Relaxed structures: KLiTa2O6

In KLiTa2O6, a fraction x of the Ta atoms was replaced by Nb. Every composition used one cell of 10 atoms with 2 of these sites, and the atoms and the lattice relaxed.

KLiTaNbO6 (C2), relaxed in PBEsol (VASP) (doubtful):
{"group": "C2", "cell": {"a": 5.258, "b": 9.547, "c": 5.47, "beta": 90.87}, "sites": [["K", "2b", 0, 0.4421, 0.5], ["Li", "2b", 0, 0.7395, 0.5], ["Nb", "2a", 0, 0.8165, 0], ["O", "4c", 0.11, 0.9777, 0.1999], ["O", "4c", 0.2196, 0.6917, 0.2189], ["O", "4c", 0.2287, 0.2615, 0.2178], ["Ta", "2a", 0, 0.1401, 0]]}
